Relaxed structures: AgInCl4

Sheets with different numbers of (100) layers were taken from layered AgInCl4, stacked as in the bulk. Indices refer to the conventional cell of the ordered crystal (C2/m). On the hexagonal axes of the simpler crystal in which Ag and In aren't told apart, (100) is of the type {0001}. Each sheet stands free in vacuum, and its atoms and in-plane lattice relaxed.

A sheet of AgInCl4 (C2/m), 1 layer, relaxed in PBE+D3(BJ) (Quantum ESPRESSO):
6
Lattice="6.8477 0 0 0 3.8086 0 0 0 15.9134" pbc="T T F"
Cl 5.861 1.904 6.463
Cl 2.061 0 6.578
In 0 0 7.957
Ag 3.424 1.904 7.957
Cl 4.786 0 9.336
Cl 0.986 1.904 9.451

A sheet of AgInCl4 (C2/m), 2 layers, relaxed in PBE+D3(BJ) (Quantum ESPRESSO):
12
Lattice="6.8346 0 0 0 3.8144 0 0 0 21.6943" pbc="T T F"
Cl 5.813 1.907 6.444
Cl 2.069 0 6.569
In 6.823 0 7.91
Ag 3.394 1.907 8.039
Cl 4.793 0 9.347
Cl 0.974 1.907 9.399
Cl 0.285 0 12.296
Cl 3.3 1.907 12.348
Ag 4.7 0 13.655
In 1.271 1.907 13.785
Cl 6.025 1.907 15.125
Cl 2.28 0 15.251
